Relaxed structures: In2S3

Sheets with different numbers of (001) layers were taken from layered In2S3, stacked as in the bulk. Each sheet stands free in vacuum, and its atoms and in-plane lattice relaxed.

In2S3 (Cm), relaxed in HSE06+D3 (VASP):
{"group": "Cm", "cell": {"a": 6.697, "b": 3.786, "c": 9.485, "beta": 105.34}, "sites": [["In", "2a", 0.0007, 0, 0.0064], ["In", "2a", 0.1896, 0, 0.6056], ["S", "2a", 0.0199, 0.5, 0.8101], ["S", "2a", 0.3143, 0.5, 0.4773], ["S", "2a", 0.3738, 0, 0.1372]]}

In2S3 (Cm), relaxed in rVV10 (our DFT code):
{"group": "Cm", "cell": {"a": 6.824, "b": 3.858, "c": 9.318, "beta": 105.53}, "sites": [["In", "2a", 0.0037, 0, 0.0133], ["In", "2a", 0.185, 0, 0.5996], ["S", "2a", 0.0243, 0.5, 0.8091], ["S", "2a", 0.3073, 0.5, 0.464], ["S", "2a", 0.3781, 0, 0.1508]]}

A sheet of In2S3 (Cm), 1 layer, relaxed in HSE06+D3 (VASP):
5
Lattice="3.7813 0 0 -1.8907 3.344 0 0 0 19.1649" pbc="T T F"
S 0 2.167 6.556
In -1.891 3.343 7.754
S 1.891 0.598 9.57
In 0 2.215 11.423
S 0 0.025 12.612

A sheet of In2S3 (Cm), 1 layer, relaxed in rVV10 (our DFT code):
5
Lattice="3.846 0 0 -1.923 3.3984 0 0 0 19.1649" pbc="T T F"
S 0 2.208 6.488
In 0 0.004 7.725
S 1.923 0.636 9.576
In 0 2.235 11.448
S 0 0.004 12.679

A sheet of In2S3 (Cm), 1 layer, relaxed in r2SCAN+D3(BJ) (our DFT code):
5
Lattice="3.7775 0 0 -1.8887 3.335 0 0 0 19.1649" pbc="T T F"
S 0 2.189 6.552
In 0 0.018 7.767
S 1.889 0.67 9.586
In 0 2.155 11.4
S 1.889 3.294 12.611

A sheet of In2S3 (Cm), 2 layers, relaxed in HSE06+D3 (VASP):
10
Lattice="3.7816 0 0 -1.8908 3.3448 0 0 0 28.1383" pbc="T T F"
S 0 2.155 6.445
In 1.891 3.331 7.641
S 1.891 0.591 9.455
In 0 2.21 11.308
S 0 0.02 12.492
S 1.891 1.256 15.65
In 0 2.432 16.842
S 1.891 3.039 18.655
In 1.891 1.318 20.511
S 0 2.473 21.699

A sheet of In2S3 (Cm), 2 layers, relaxed in rVV10 (our DFT code):
10
Lattice="3.8502 0 0 -1.9251 3.4043 0 0 0 28.1383" pbc="T T F"
S 0 2.251 6.482
In 0 0.043 7.716
S 1.925 0.673 9.569
In 0 2.256 11.43
S 0 0.019 12.658
S 1.925 1.25 15.48
In 0 2.446 16.714
S 1.925 3.085 18.559
In 1.925 1.281 20.432
S 0 2.45 21.659

A sheet of In2S3 (Cm), 2 layers, relaxed in r2SCAN+D3(BJ) (our DFT code):
10
Lattice="3.7784 0 0 -1.8892 3.3368 0 0 0 28.1383" pbc="T T F"
S 0 2.224 6.524
In 0 0.052 7.737
S 1.889 0.709 9.555
In 0 2.188 11.364
S 1.889 3.329 12.572
S 1.889 1.24 15.565
In 0 2.405 16.776
S 1.889 3.068 18.59
In 1.889 1.213 20.403
S 0 2.352 21.613

A sheet of In2S3 (Cm), 3 layers, relaxed in HSE06+D3 (VASP):
15
Lattice="3.7804 0 0 -1.8902 3.3449 0 0 0 37.1116" pbc="T T F"
S 0 2.184 6.311
In 0 0.016 7.508
S 1.89 0.613 9.325
In 0 2.225 11.175
S 0 0.034 12.359
S 1.89 1.263 15.538
In 0 2.44 16.731
S 1.89 3.04 18.546
In 1.89 1.301 20.393
S 0 2.454 21.577
S 0 0.318 24.755
In 1.89 1.495 25.947
S 0 2.098 27.761
In 0 0.375 29.617
S 1.89 1.529 30.805

A sheet of In2S3 (Cm), 3 layers, relaxed in rVV10 (our DFT code):
15
Lattice="3.8518 0 0 -1.9259 3.4061 0 0 0 37.1116" pbc="T T F"
S 0 2.301 6.478
In 0 0.092 7.711
S 1.926 0.722 9.564
In 0 2.307 11.425
S 0 0.069 12.652
S 1.926 1.292 15.472
In 0 2.488 16.705
S 1.926 3.124 18.554
In 1.926 1.29 20.412
S 0 2.457 21.639
S 0 0.273 24.459
In 1.926 1.47 25.693
S 0 2.108 27.538
In 0 0.307 29.411
S 1.926 1.476 30.638

A sheet of In2S3 (Cm), 3 layers, relaxed in r2SCAN+D3(BJ) (our DFT code):
15
Lattice="3.7788 0 0 -1.8894 3.3375 0 0 0 37.1116" pbc="T T F"
S 0 2.267 6.508
In 0 0.095 7.721
S 1.889 0.752 9.539
In 0 2.231 11.347
S 0 0.034 12.555
S 1.889 1.271 15.537
In 0 2.436 16.746
S 1.889 3.105 18.559
In 1.889 1.244 20.367
S 0 2.385 21.574
S 0 0.287 24.556
In 1.889 1.452 25.766
S 0 2.115 27.58
In 0 0.261 29.393
S 1.889 1.401 30.603
